Relaxed structures: Ca2Cu2AsSb

One point defect at a time was put into Ca2Cu2AsSb: Cu vacancy (next to 3 Sb); H interstitial. The perfect cell has 24 atoms. Its lattice was held, and the atoms relaxed.

A neutral Cu vacancy (next to 3 Sb) in Ca2Cu2AsSb (P-6m2), 24-atom cell, relaxed in r2SCAN:
{"group": "P-6m2", "cell": {"a": 8.61, "c": 8.093}, "sites": [["As", "1a", 0, 0, 0], ["As", "3j", 0.5, 0, 0], ["Ca", "2i", "2/3", "1/3", 0.2456], ["Ca", "6n", 0.1654, 0.3307, 0.2385], ["Cu", "1c", "1/3", "2/3", 0], ["Cu", "3j", 0.3342, 0.1671, 0], ["Cu", "3k", 0.5028, 0.0056, 0.5], ["Sb", "1d", "1/3", "2/3", 0.5], ["Sb", "3k", 0.3195, 0.1597, 0.5]]}

A neutral Cu vacancy (next to 3 Sb) in Ca2Cu2AsSb (P-6m2), 24-atom cell, relaxed in PBEsol:
{"group": "P-6m2", "cell": {"a": 8.552, "c": 7.948}, "sites": [["As", "1a", 0, 0, 0], ["As", "3j", 0.5001, 0.0003, 0], ["Ca", "2i", "2/3", "1/3", 0.2466], ["Ca", "6n", 0.1659, 0.3317, 0.2382], ["Cu", "1c", "1/3", "2/3", 0], ["Cu", "3j", 0.3339, 0.1669, 0], ["Cu", "3k", 0.5032, 0.0063, 0.5], ["Sb", "1d", "1/3", "2/3", 0.5], ["Sb", "3k", 0.3161, 0.1581, 0.5]]}

A neutral H interstitial in Ca2Cu2AsSb (P-6m2), 24-atom cell, relaxed in r2SCAN:
25
Lattice="0 0 8.0933 8.6096 0 0 -4.3048 7.4562 0" pbc="T T T"
As 2.234 1.196 0.08
As 6.449 1.195 0.077
As 0.037 5.002 0.077
Ca 2.23 3.733 1.869
Ca 6.453 3.731 1.869
Ca 0.038 7.434 1.937
Ca 4.34 7.387 1.869
Sb 0.037 2.464 3.752
Cu 2.186 1.223 3.974
Cu 6.498 1.223 3.978
Cu 0.037 4.945 3.978
Sb 4.341 2.469 4.084
Cu 4.342 4.95 4.137
Sb -2.12 6.19 4.084
Sb 2.193 6.19 4.09
Ca 0.038 0.149 6.163
Ca -1.969 3.622 6.163
Ca 2.042 3.62 6.163
Ca 0.035 7.436 6.186
H 0.037 2.464 6.421
Cu 0.037 2.464 8.027
As 4.342 4.95 8.044
Cu 2.195 6.189 8.047
Cu 4.342 2.471 8.053
Cu -2.122 6.189 8.053

A neutral H interstitial in Ca2Cu2AsSb (P-6m2), 24-atom cell, relaxed in PBEsol:
25
Lattice="0 0 7.9481 8.5523 0 0 -4.2762 7.4065 0" pbc="T T T"
As 2.214 1.19 0.087
As 6.411 1.19 0.088
As 0.036 4.962 0.088
Ca 2.235 3.716 1.846
Ca 6.391 3.717 1.846
Ca 4.313 7.317 1.846
Ca 0.036 7.386 1.91
Sb 0.037 2.448 3.671
Cu 2.172 1.215 3.889
Cu 6.454 1.215 3.888
Cu 0.036 4.913 3.888
Sb 4.313 2.452 4.029
Sb -2.105 6.149 4.029
Sb 2.178 6.149 4.027
Cu 4.313 4.917 4.08
Ca 0.036 0.145 6.048
Ca -1.958 3.599 6.048
Ca 2.03 3.599 6.048
Ca 0.037 7.385 6.068
H 0.036 2.448 6.293
Cu 0.037 2.448 7.915
Cu 4.313 2.453 7.888
As 4.313 4.917 7.884
Cu -2.106 6.148 7.888
Cu 2.179 6.148 7.889
